Relaxed structures: RuNiGeSi

In RuNiGeSi, every Ni atom was replaced by Co, Pd or Ir. Each began in the structure of RuNiGeSi, and the atoms and the lattice relaxed within its symmetry.

RuNiGeSi (Pmn21), relaxed in PBEsol (Quantum ESPRESSO):
{"group": "Pmn2_1", "cell": {"a": 3.071, "b": 5.507, "c": 6.263}, "sites": [["Ge", "2a", 0, 0.4325, 0.0623], ["Ni", "2a", 0, 0.757, 0.8038], ["Ru", "2a", 0, 0.2453, 0.6975], ["Si", "2a", 0, 0.9456, 0.4363]]}

RuPdGeSi (Pmn21), relaxed in PBEsol (Quantum ESPRESSO):
{"group": "Pmn2_1", "cell": {"a": 3.137, "b": 5.667, "c": 6.467}, "sites": [["Ge", "2a", 0, 0.4412, 0.0558], ["Pd", "2a", 0, 0.7604, 0.8024], ["Ru", "2a", 0, 0.2454, 0.7016], ["Si", "2a", 0, 0.9355, 0.4403]]}

RuPdGeSi (Pmn21), held on the lattice of RuNiGeSi, relaxed in PBEsol (Quantum ESPRESSO):
{"group": "Pmn2_1", "cell": {"a": 3.07, "b": 5.506, "c": 6.262}, "sites": [["Ge", "2a", 0, 0.4364, 0.056], ["Pd", "2a", 0, 0.7625, 0.8046], ["Ru", "2a", 0, 0.2484, 0.6987], ["Si", "2a", 0, 0.9321, 0.4407]]}
